Relaxed structures: ZrTi3V2C6

Films of ZrTi3V2C6 were cut with (100) or (110) faces. Each has the bulk's composition, and bare surfaces. Indices refer to the conventional cell of the ordered crystal (C2/m). The in-plane lattice was held at the bulk's, and all atoms relaxed.

The (100) surface of ZrTi3V2C6 (C2/m), 13.7 Å film, relaxed in r2SCAN:
36
Lattice="8.6842 0 0 0 3.0652 0 0 0 25.3717" pbc="T T F"
C 2.55 0 6.376
C 6.461 0 6.619
Ti 8.426 0 6.689
V 4.396 0 6.797
Zr 2.146 1.533 7.947
C 8.572 1.533 8.029
C 4.396 1.533 8.053
Ti 6.473 1.533 8.138
V 8.618 0 9.627
C 2.097 0 9.65
Ti 4.341 0 9.658
C 6.552 0 9.692
Ti 2.082 1.533 11.136
C 4.346 1.533 11.061
V 6.585 1.533 11.131
C 8.63 1.533 11.114
C 6.583 0 12.642
C 2.07 0 12.73
Zr 4.327 0 12.686
Ti 8.669 0 12.686
V 2.068 1.533 14.241
Ti 6.571 1.533 14.235
C 0.023 1.533 14.258
C 4.307 1.533 14.311
V 0.035 0 15.744
C 2.102 0 15.68
Ti 4.312 0 15.714
C 6.556 0 15.721
Ti 2.18 1.533 17.234
C 0.081 1.533 17.343
C 4.257 1.533 17.319
Zr 6.508 1.533 17.424
V 4.257 0 18.575
Ti 0.227 0 18.683
C 2.192 0 18.752
C 6.104 0 18.996

The (100) surface of ZrTi3V2C6 (C2/m), 13.7 Å film, relaxed in PBEsol:
36
Lattice="8.6183 0 0 0 3.0412 0 0 0 25.3717" pbc="T T F"
C 2.493 0 6.418
C 6.411 0 6.659
Ti 8.396 0 6.735
V 4.371 0 6.831
Zr 2.13 1.521 8.002
C 4.362 1.521 8.089
C 8.512 1.521 8.083
Ti 6.43 1.521 8.181
C 2.086 0 9.678
Ti 4.309 0 9.668
C 6.497 0 9.709
V 8.559 0 9.655
C 4.32 1.521 11.075
V 6.518 1.521 11.142
C 8.567 1.521 11.131
Ti 2.074 1.521 11.162
C 6.528 0 12.639
C 2.059 0 12.732
Zr 4.294 0 12.686
Ti 8.603 0 12.686
C 0.02 1.521 14.241
V 2.07 1.521 14.229
Ti 6.513 1.521 14.21
C 4.267 1.521 14.297
V 0.028 0 15.717
C 2.091 0 15.663
Ti 4.278 0 15.704
C 6.502 0 15.693
Ti 2.158 1.521 17.191
C 0.076 1.521 17.289
C 4.225 1.521 17.283
Zr 6.458 1.521 17.369
V 4.216 0 18.54
Ti 0.191 0 18.636
C 2.177 0 18.713
C 6.095 0 18.954

The (110) surface of ZrTi3V2C6 (C2/m), 8.7 Å film, relaxed in r2SCAN:
36
Lattice="5.3105 -0.0004 0 -1.7731 7.9314 0 0 0 20.7232" pbc="T T F"
C -0.973 7.308 6.46
Ti 1.669 1.78 6.616
C 2.61 3.654 6.619
V 3.42 5.56 6.811
Zr 4.455 0.388 7.409
C 0.034 2.464 7.425
C 1.831 6.247 7.491
Ti 0.95 4.359 7.639
C 2.597 1.246 8.308
Ti 0.001 7.096 8.332
V 3.563 3.206 8.366
C -0.916 5.128 8.411
Ti 0.876 2.014 9.449
C 1.796 3.981 9.448
C -1.729 7.888 9.377
V 2.644 5.911 9.502
Zr 3.54 0.79 10.362
C 4.399 2.851 10.356
Ti -0.002 4.756 10.362
C 0.907 6.659 10.368
V 2.662 3.6 11.221
C 1.724 1.623 11.346
C 3.51 5.53 11.275
Ti -0.881 7.497 11.274
C 0.912 4.383 12.312
C 4.482 0.333 12.415
Ti -0.005 2.415 12.391
V 1.743 6.305 12.357
Ti -0.954 5.152 13.084
C 3.475 3.264 13.232
Zr 2.625 1.192 13.315
C -0.039 7.047 13.298
V 1.886 3.951 13.912
C 2.697 5.857 14.104
Ti -1.673 7.732 14.107
C 0.969 2.203 14.263

The (110) surface of ZrTi3V2C6 (C2/m), 8.7 Å film, relaxed in PBEsol:
36
Lattice="5.2689 0.0004 0 -1.7581 7.8704 0 0 0 20.7232" pbc="T T F"
C -0.944 7.278 6.486
Ti 1.657 1.747 6.635
C 2.594 3.628 6.641
V 3.406 5.509 6.826
Zr 4.414 0.387 7.431
C 0.029 2.445 7.438
C 1.817 6.199 7.5
Ti 0.935 4.325 7.656
C 2.577 1.24 8.335
V 3.516 3.18 8.407
C -0.908 5.091 8.436
Ti 0.007 7.044 8.363
Ti 0.866 1.997 9.449
C -1.713 7.823 9.383
C 1.784 3.949 9.452
V 2.642 5.869 9.49
Zr 3.512 0.784 10.362
C 4.364 2.83 10.356
Ti -0.002 4.719 10.362
C 0.902 6.609 10.367
V 2.624 3.57 11.233
C 1.709 1.615 11.34
C 3.481 5.49 11.271
Ti -0.869 7.441 11.274
C 0.904 4.347 12.287
V 1.75 6.258 12.316
C 4.447 0.328 12.388
Ti -0.01 2.395 12.361
Ti -0.938 5.114 13.068
C 3.449 3.24 13.223
Zr 2.61 1.181 13.292
C -0.032 6.993 13.285
V 1.86 3.93 13.897
C 2.672 5.811 14.082
Ti -1.66 7.691 14.088
C 0.941 2.16 14.237
